NbW2C2N (Amm2)

The starting structure is that of WC (P-6m2), with 1/3 of the W replaced by Nb and 1/3 of the C replaced by N in one ordered arrangement.

We optimised the atoms and lattice with plane-wave r2SCAN in our DFT code, keeping the symmetry. For comparison we relaxed it with PBEsol (our DFT code).

Computing times, on virtual CPUs of a shared Intel Xeon server
Method | k-points | One run
r2SCAN (our DFT code) | 14×9×9 | 3.4 min on 1 CPU
PBEsol (our DFT code) | 14×9×9 | 1.7 min on 1 CPU
LAK (VASP) | 14×9×9 | not given
HSE06 (our DFT code) | 11×7×7 | 1.7 min on 4 CPUs
HISS (our DFT code) | 11×7×7 | 1.7 min on 4 CPUs
PBEsol+DMFT (w2dynamics) | 16×10×10 | not given
One run is the wall time to compute the 6-atom cell from scratch, at fixed geometry with those k-points, plus any analysis of its bands, orbitals and charges, which differs between methods. DMFT's k-points and times are for primitive cells, which can have fewer atoms, and one run covers its bands and all the iterations of its loop.

The formation energy's elemental references include diamond-cubic C. The plasma energy is the unscreened one, from the bands' slopes on the Fermi surface, which was sampled on a fine grid of its own, and not on the k-mesh. It is not the plasmon's energy, which is shifted by transitions between bands. Among metals that have been measured, Drude fits to optical data mostly come within 10% of such values for simple and noble metals. They are up to about 40% lower for transition metals and their compounds, and lower still for strongly correlated ones. The mean over directions is a root mean square. Spin-orbit coupling can matter with W: in tests on metals with 5d elements, it lowered the plasma energy by 5% typically and 17% at most. The resistivity is only the part that phonons cause in a perfect, ordered crystal, by the Boltzmann equation with harmonic phonons and no thermal expansion. In tests, half of 74 compounds measured 1.1 to 2 times r2SCAN's value, or 1.2 to 2.1 times PBEsol's, in part from their defects. A quarter measured more, carbides often several times as much, and a few about a third less than was computed. Spin-orbit coupling is left out, and can matter with W: in tests with Ta, W, Re, Ir and Pt, leaving it out put the resistivity 4 to 36% low. The mean over directions is the inverse of the mean conductivity, and is near a polycrystal's value.

The crystal is orthorhombic, Amm2 (No. 38), with a = 2.846 Å, b = 8.795 Å, c = 5.078 Å. Its sites are C 4e (1/2, 0.329, 0.338); N 2b (1/2, 0, 0.326); Nb 2a (0, 0, 0.667); W 4d (0, 0.167, 0.166).

Formation energy (eV/atom): r2SCAN gives −0.511, PBEsol gives −0.522
Volume per atom (Å³): r2SCAN gives 10.59, PBEsol gives 10.44
Resistivity from phonons at 300 K (mean over directions), in μΩ cm: PBEsol gives 17.8
Drude plasma energy (mean over directions), in eV: r2SCAN gives 2.04, PBEsol gives 2.33

It has no band gap in r2SCAN, and the states at the Fermi level are mainly W d and Nb d. It has none in HSE06 or HISS either. Dynamical mean-field theory (PBEsol+DMFT in w2dynamics; U = 3.1 eV and J = 0.48 eV on Nb d; a static U of 6 eV on N p) describes the paramagnet at 600 K. Such results depend on U and J, and some true Mott insulators stay metals. The paramagnet is a Fermi liquid. It has a mass enhancement of 1.0 and no large unscreened d moment.

At 0 K, r2SCAN finds no imaginary vibration in a supercell of 120 atoms.